Tetragonal Pd15AgSn4 from first principles

Pd15AgSn4 was derived from Pd15CuSn4 (P4/mmm) by replacing Cu by Ag.

Our DFT code relaxed the cell in r2SCAN, with our DFT code's soft PAW datasets, plane waves to 500 eV, Gaussian smearing of 0.1 eV. A copy was also relaxed with the hybrid HSE06 (our DFT code), PBEsol (our DFT code) and the machine-learned potential SevenNet-l3i5.

Computing times, on virtual CPUs of a shared AMD EPYC server
Method | k-points | One run
r2SCAN (our DFT code) | 8×8×2 | 98 s on 2 CPUs
r2SCAN (VASP) | 8×8×2 | not given
PBEsol (our DFT code) | 8×8×2 | 2.1 min on 1 CPU
r2SCAN (our DFT code, second run) | 8×8×2 | 58 s on 2 CPUs
HSE06 (our DFT code) | 8×8×2 | 58 s on 16 CPUs
HISS (our DFT code) | 8×8×2 | 63 s on 16 CPUs
SevenNet-l3i5 | n/a | under 1 s on 1 CPU
One run is the wall time to compute the 20-atom cell from scratch, at fixed geometry with those k-points, plus any analysis of its bands, orbitals and charges, which differs between methods.

HSE06 tends to make a metal's bands too wide and its moments too large, so a GGA is often nearer to measurement. The density of states is a broadened average over interpolated bands, and can be 20% or more from the value at the Fermi level itself.

{"space_group": "P4/mmm (No. 123)", "abc_angstrom": [4.004, 4.004, 19.856], "angles": [90, 90, 90], "sites": [["Ag", "1c", 0.5, 0.5, 0], ["Pd", "1a", 0, 0, 0], ["Pd", "2e", 0, 0.5, 0.5], ["Pd", "2g", 0, 0, 0.1997], ["Pd", "2g", 0, 0, 0.3996], ["Pd", "4i", 0, 0.5, 0.0998], ["Pd", "4i", 0, 0.5, 0.2988], ["Sn", "2h", 0.5, 0.5, 0.1962], ["Sn", "2h", 0.5, 0.5, 0.399]]}

Property | r2SCAN | HSE06 | PBEsol | SevenNet-l3i5
Formation energy (eV/atom) | −0.402 | −0.555 | −0.426 | −0.416
Volume per atom (Å³) | 15.92 | 15.91 | 15.57 | 16.46
Bulk modulus (GPa) | n/a | n/a | n/a | 145
Density of states within 0.4 eV of E_F (states/eV per atom) | 0.59 | 0.42 | 0.64 | n/a

It has no band gap in r2SCAN, and the states at the Fermi level are mainly Pd d. It has none in HSE06 or HISS either.

At 0 K, SevenNet-l3i5 finds no imaginary vibration in a supercell of 80 atoms.